Relaxed structures: Ca2CrN3

In Ca2CrN3, one Ca atom in 12 (site 1 of 2) was replaced by Na, Mg or Sc. All runs used one cell of 36 atoms, in which the atoms and the lattice relaxed.

Ca2CrN3 (P-1), relaxed in r2SCAN:
{"group": "P-1", "cell": {"a": 5.528, "b": 5.698, "c": 6.299, "alpha": 72.66, "beta": 67.87, "gamma": 63.8}, "sites": [["Ca", "2i", 0.0883, 0.186, 0.1749], ["Ca", "2i", 0.3436, 0.5523, 0.301], ["Cr", "2i", 0.3546, 0.0592, 0.6885], ["N", "2i", 0.1083, 0.3658, 0.7456], ["N", "2i", 0.3094, 0.9001, 0.4922], ["N", "2i", 0.406, 0.829, 0.9248]]}

Na substituting for Ca (site 1 of 2) in Ca2CrN3 (P-1), 1 in 12, spin-polarized, relaxed in r2SCAN:
36
Lattice="0.1648 4.1662 -5.7838 0.6965 -6.0416 -5.7824 -8.0158 -5.1051 0.0357" pbc="T T T"
Na -5.836 -5.832 -10.564
Ca -3.231 -3.915 -9.806
Cr -0.552 -1.9 -9.769
N -4.47 -7.01 -8.682
N -2.077 -1.96 -8.72
N 0.572 -0.951 -8.618
Cr -0.959 -0.95 -7.594
Cr -3.442 -6.043 -7.531
Ca -6.319 -4.049 -7.515
Ca -0.763 -4.035 -7.52
N -6.421 -9.472 -7.277
N -1.376 0.689 -7.288
N -3.901 -4.438 -7.211
Ca -3.685 -2.062 -6.801
Ca -6.205 -7.175 -6.677
N -3.26 -6.996 -6.165
N -6.184 -1.887 -6.209
N -0.702 -1.899 -6.215
N -3.785 -0.023 -5.357
N -6.472 -5.068 -5.313
N -1.006 -5.11 -5.341
Ca -0.961 0.168 -4.811
Ca -3.495 -4.932 -4.73
N -3.23 -2.572 -4.303
N -0.815 2.513 -4.336
N -5.748 -7.608 -4.224
Ca -0.765 -2.976 -4.061
Ca -6.442 -2.851 -4.022
Cr -3.677 -0.971 -3.99
Cr -6.211 -6 -3.923
N -7.75 -6.052 -2.9
N -5.096 -5 -2.804
N -2.637 0.004 -2.79
Cr -6.628 -5.05 -1.752
Ca -3.96 -3.105 -1.737
Ca -1.293 -1.13 -0.993

Na substituting for Ca (site 1 of 2) in Ca2CrN3 (P-1), 1 in 12, spin-polarized, relaxed in PBEsol:
36
Lattice="0.1503 4.1398 -5.7474 0.6785 -6.0126 -5.7514 -7.9414 -5.0763 0.0151" pbc="T T T"
Na -5.774 -5.815 -10.533
Ca -3.214 -3.911 -9.768
Cr -0.555 -1.889 -9.715
N -2.064 -1.937 -8.66
N -4.479 -7.011 -8.616
N 0.535 -0.925 -8.566
Cr -3.412 -6.013 -7.508
Ca -6.251 -4.027 -7.497
Ca -0.815 -4.013 -7.478
Cr -0.972 -0.932 -7.525
N -6.413 -9.437 -7.271
N -3.872 -4.396 -7.184
N -1.392 0.692 -7.207
Ca -6.141 -7.148 -6.693
Ca -3.684 -2.05 -6.744
N -6.152 -1.889 -6.188
N -0.722 -1.88 -6.154
N -3.18 -6.961 -6.135
N -6.426 -5.056 -5.329
N -0.985 -5.077 -5.323
N -3.809 -0.026 -5.332
Ca -3.466 -4.906 -4.729
Ca -0.979 0.168 -4.747
N -5.684 -7.585 -4.259
N -3.206 -2.578 -4.275
N -0.8 2.509 -4.318
Ca -0.795 -2.955 -4.025
Ca -6.354 -2.845 -4.015
Cr -3.659 -0.967 -3.953
Cr -6.157 -5.987 -3.943
N -7.677 -6.058 -2.906
N -5.059 -4.98 -2.819
N -2.581 0.027 -2.798
Cr -6.584 -5.034 -1.773
Ca -3.936 -3.081 -1.729
Ca -1.311 -1.112 -0.992

Mg substituting for Ca (site 1 of 2) in Ca2CrN3 (P-1), 1 in 12, relaxed in r2SCAN:
36
Lattice="0.1524 4.1715 -5.7474 0.603 -5.9789 -5.6958 -8.0529 -5.1417 -0.0042" pbc="T T T"
Mg -5.702 -5.809 -10.525
Ca -3.31 -3.825 -9.727
Cr -0.598 -1.843 -9.694
N -4.728 -6.902 -8.669
N -2.122 -1.905 -8.647
N 0.526 -0.854 -8.579
Cr -3.587 -5.965 -7.504
Ca -6.39 -4.066 -7.457
Ca -0.865 -3.994 -7.452
Cr -1.006 -0.902 -7.529
N -4.017 -4.35 -7.157
N -1.467 0.71 -7.198
N -6.501 -9.451 -7.121
Ca -6.292 -7.147 -6.694
Ca -3.723 -2.034 -6.729
N -3.353 -6.946 -6.154
N -0.742 -1.859 -6.162
N -6.264 -1.828 -6.072
N -6.535 -5.139 -5.255
N -1.076 -5.072 -5.302
N -4.05 0.035 -5.339
Ca -3.538 -4.894 -4.706
Ca -1.007 0.166 -4.726
N -3.297 -2.54 -4.257
N -0.775 2.502 -4.309
N -5.909 -7.775 -4.246
Ca -0.813 -2.954 -4.025
Ca -6.465 -2.916 -3.986
Cr -3.777 -0.925 -3.968
Cr -6.281 -6.107 -3.903
N -7.8 -6.103 -2.849
N -5.149 -5.123 -2.779
N -2.657 0.062 -2.844
Cr -6.676 -5.098 -1.722
Ca -4.006 -3.109 -1.745
Ca -1.406 -1.123 -1.021

Mg substituting for Ca (site 1 of 2) in Ca2CrN3 (P-1), 1 in 12, relaxed in PBEsol:
36
Lattice="0.136 4.1463 -5.7147 0.5992 -5.9547 -5.6705 -7.961 -5.1027 -0.0189" pbc="T T T"
Mg -5.707 -5.798 -10.43
Ca -3.285 -3.819 -9.689
Cr -0.589 -1.842 -9.656
N -4.681 -6.89 -8.618
N -7.427 -5.948 -8.568
N -2.106 -1.904 -8.608
Cr -3.551 -5.935 -7.471
Cr -0.996 -0.896 -7.498
Ca -6.338 -4.03 -7.418
Ca -0.873 -3.97 -7.427
N -1.461 0.711 -7.158
N -6.451 -9.389 -7.115
N -3.983 -4.32 -7.121
Ca -6.226 -7.107 -6.672
Ca -3.695 -2.018 -6.706
N -3.305 -6.909 -6.116
N -0.73 -1.85 -6.129
N -6.209 -1.808 -6.036
N -1.056 -5.045 -5.296
N -4.014 0.034 -5.328
N -6.467 -5.108 -5.25
Ca -3.489 -4.87 -4.687
Ca -0.997 0.159 -4.704
N -3.249 -2.533 -4.256
N -0.769 2.482 -4.304
N -5.844 -7.737 -4.24
Ca -6.388 -2.907 -3.973
Ca -0.799 -2.939 -4.011
Cr -3.739 -0.923 -3.957
Cr -6.207 -6.07 -3.894
N -7.72 -6.068 -2.845
N -5.081 -5.078 -2.779
N -2.626 0.07 -2.839
Cr -6.606 -5.056 -1.724
Ca -3.967 -3.082 -1.742
Ca -1.396 -1.11 -1.025

Sc substituting for Ca (site 1 of 2) in Ca2CrN3 (P-1), 1 in 12, relaxed in r2SCAN:
36
Lattice="0.1414 4.1938 -5.7532 0.6005 -6.0117 -5.7007 -7.948 -5.158 -0.0089" pbc="T T T"
Sc -5.757 -5.846 -10.462
Ca -3.272 -3.815 -9.742
Cr -0.572 -1.869 -9.719
N -4.709 -6.889 -8.723
N -2.091 -1.868 -8.679
N -7.381 -6.021 -8.64
Cr -0.965 -0.894 -7.565
Cr -3.553 -5.97 -7.524
Ca -0.849 -4.026 -7.46
Ca -6.311 -4.072 -7.438
N -3.909 -4.333 -7.177
N -1.421 0.719 -7.221
N -6.334 -9.498 -7.037
Ca -6.191 -7.178 -6.684
Ca -3.653 -2.026 -6.723
N -3.356 -6.965 -6.176
N -0.755 -1.864 -6.192
N -6.235 -1.82 -6.05
N -6.403 -5.161 -5.263
N -0.991 -5.11 -5.333
N -4.034 0.078 -5.325
Ca -1.003 0.165 -4.755
Ca -3.496 -4.907 -4.729
N -5.889 -7.869 -4.268
N -3.308 -2.553 -4.265
N -0.784 2.495 -4.302
Ca -6.351 -2.979 -4.01
Ca -0.805 -2.95 -4.041
Cr -3.75 -0.925 -3.968
Cr -6.194 -6.143 -3.902
N -7.711 -6.109 -2.863
N -2.62 0.042 -2.856
N -5.062 -5.172 -2.773
Cr -6.583 -5.125 -1.727
Ca -3.982 -3.132 -1.72
Ca -1.382 -1.135 -1.029

Sc substituting for Ca (site 1 of 2) in Ca2CrN3 (P-1), 1 in 12, relaxed in PBEsol:
36
Lattice="0.1331 4.1677 -5.7212 0.601 -5.9868 -5.6773 -7.8522 -5.1211 -0.0144" pbc="T T T"
Sc -5.701 -5.827 -10.406
Ca -3.225 -3.806 -9.701
Cr -0.554 -1.872 -9.677
N -4.66 -6.862 -8.681
N -7.279 -5.977 -8.606
N -2.068 -1.869 -8.637
Cr -3.512 -5.938 -7.491
Cr -0.952 -0.889 -7.53
Ca -6.242 -4.046 -7.403
Ca -0.844 -4.005 -7.427
N -1.409 0.721 -7.177
N -3.859 -4.301 -7.135
N -6.256 -9.439 -7.001
Ca -6.117 -7.137 -6.655
Ca -3.61 -2.012 -6.692
N -0.745 -1.858 -6.153
N -3.311 -6.929 -6.14
N -6.167 -1.809 -6.015
N -6.32 -5.131 -5.251
N -0.964 -5.086 -5.323
N -3.992 0.076 -5.31
Ca -3.444 -4.887 -4.709
Ca -0.992 0.158 -4.732
N -5.814 -7.828 -4.257
N -3.267 -2.55 -4.256
N -0.775 2.468 -4.292
Ca -6.267 -2.964 -3.995
Ca -0.789 -2.937 -4.026
Cr -3.709 -0.924 -3.952
Cr -6.112 -6.111 -3.888
N -7.626 -6.071 -2.857
N -4.989 -5.134 -2.764
N -2.586 0.049 -2.844
Cr -6.506 -5.087 -1.721
Ca -3.942 -3.108 -1.712
Ca -1.371 -1.124 -1.028
